Relaxed structures: Ga3AlAs3Sb

Shear strain was applied to Ga3AlAs3Sb between [010] and [100]. The strain is the decrease of the right angle between them, in hundredths of a radian. Indices refer to the conventional cell of the ordered crystal (Cm). Only the atoms relaxed in the strained cells.

Ga3AlAs3Sb (Cm), +1.8% shear strain between [010] and [100], relaxed in PBEsol (VASP):
8
Lattice="-2.1062 -6.7923 0.0003 1.9843 -6.7554 0.0003 0.0112 1.2399 6.9687" pbc="T T T"
As -0.021 -2.447 0.394
Ga -0.081 -9.718 1.72
Sb -0.116 -12.303 2.178
Ga -0.053 -6.208 3.603
As -0.079 -8.639 3.954
Al -0.018 -2.491 5.221
As -0.052 -4.926 5.67
Ga 0.01 1.197 6.881

Ga3AlAs3Sb (Cm), +3.6% shear strain between [010] and [100], relaxed in PBEsol (VASP):
8
Lattice="-2.1671 -6.8107 0.0003 1.9233 -6.737 0.0003 0.0223 1.2399 6.9687" pbc="T T T"
As -0.041 -2.448 0.393
Ga -0.162 -9.718 1.72
Sb -0.232 -12.303 2.178
Ga -0.107 -6.208 3.603
As -0.158 -8.639 3.954
Al -0.036 -2.491 5.22
As -0.103 -4.925 5.67
Ga 0.02 1.196 6.881

Ga3AlAs3Sb (Cm), +5.4% shear strain between [010] and [100], relaxed in PBEsol (VASP) (doubtful):
8
Lattice="-2.2281 -6.8291 0.0003 1.8624 -6.7186 0.0003 0.0335 1.2399 6.9687" pbc="T T T"
As -0.061 -2.448 0.393
Ga -0.242 -9.718 1.719
Sb -0.349 -12.302 2.179
Ga -0.161 -6.208 3.604
As -0.238 -8.639 3.953
Al -0.054 -2.491 5.22
As -0.155 -4.925 5.67
Ga 0.03 1.196 6.882
